Relaxed structures: SrRuO3

In SrRuO3, one O atom in 18 (5-fold site) was replaced by N or F. All runs used one cell of 30 atoms, in which the atoms and the lattice relaxed.

N substituting for O (5-fold site) in SrRuO3 (Imma), 1 in 18, spin-polarized, relaxed in r2SCAN:
{"group": "Imm2", "cell": {"a": 7.724, "b": 16.747, "c": 5.629}, "sites": [["N", "2b", 0, 0.5, 0.2898], ["O", "2a", 0, 0, 0.7038], ["O", "4d", 0, 0.1692, 0.3087], ["O", "4d", 0, 0.3391, 0.6787], ["O", "8e", 0.2127, 0.08, 0.0167], ["O", "8e", 0.2178, 0.2432, 0.977], ["O", "8e", 0.2197, 0.4105, 0.0099], ["Ru", "4c", 0.2301, 0.5, 0.265], ["Ru", "8e", 0.2483, 0.3326, 0.7452], ["Sr", "2a", 0, 0, 0.262], ["Sr", "2b", 0, 0.5, 0.771], ["Sr", "4d", 0, 0.1554, 0.7489], ["Sr", "4d", 0, 0.3249, 0.2379]]}

N substituting for O (5-fold site) in SrRuO3 (Imma), 1 in 18, spin-polarized, relaxed in PBEsol:
{"group": "Imm2", "cell": {"a": 7.687, "b": 16.623, "c": 5.592}, "sites": [["N", "2a", 0, 0, 0.7055], ["O", "2b", 0, 0.5, 0.2985], ["O", "4d", 0, 0.1596, 0.3255], ["O", "4d", 0, 0.3306, 0.6881], ["O", "8e", 0.2095, 0.4202, 0.984], ["O", "8e", 0.2148, 0.2568, 0.0245], ["O", "8e", 0.2186, 0.0887, 0.9885], ["Ru", "4c", 0.2315, 0, 0.7334], ["Ru", "8e", 0.2483, 0.1674, 0.2552], ["Sr", "2a", 0, 0, 0.2256], ["Sr", "2b", 0, 0.5, 0.7371], ["Sr", "4d", 0, 0.1753, 0.7647], ["Sr", "4d", 0, 0.3443, 0.2508]]}

F substituting for O (5-fold site) in SrRuO3 (Imma), 1 in 18, spin-polarized, relaxed in r2SCAN:
{"group": "Imm2", "cell": {"a": 7.878, "b": 16.598, "c": 5.622}, "sites": [["F", "2b", 0, 0.5, 0.3226], ["O", "2a", 0, 0, 0.6597], ["O", "4d", 0, 0.1674, 0.3151], ["O", "4d", 0, 0.3345, 0.6871], ["O", "8e", 0.211, 0.4164, 0.0045], ["O", "8e", 0.2144, 0.0836, 0.0008], ["O", "8e", 0.2168, 0.2499, 0.9977], ["Ru", "4c", 0.236, 0, 0.749], ["Ru", "8e", 0.25, 0.1661, 0.2511], ["Sr", "2a", 0, 0, 0.2358], ["Sr", "2b", 0, 0.5, 0.7632], ["Sr", "4d", 0, 0.1695, 0.7534], ["Sr", "4d", 0, 0.3296, 0.2465]]}

F substituting for O (5-fold site) in SrRuO3 (Imma), 1 in 18, spin-polarized, relaxed in PBEsol:
{"group": "Imm2", "cell": {"a": 7.849, "b": 16.445, "c": 5.583}, "sites": [["F", "2a", 0, 0, 0.6737], ["O", "2b", 0, 0.5, 0.3444], ["O", "4d", 0, 0.1646, 0.3165], ["O", "4d", 0, 0.3322, 0.6797], ["O", "8e", 0.2089, 0.0832, 0.9949], ["O", "8e", 0.2121, 0.4165, 0.0001], ["O", "8e", 0.2144, 0.2499, 0.0019], ["Ru", "4c", 0.2354, 0.5, 0.2511], ["Ru", "8e", 0.2497, 0.3344, 0.7496], ["Sr", "2a", 0, 0, 0.2349], ["Sr", "2b", 0, 0.5, 0.7656], ["Sr", "4d", 0, 0.171, 0.7548], ["Sr", "4d", 0, 0.3296, 0.2454]]}
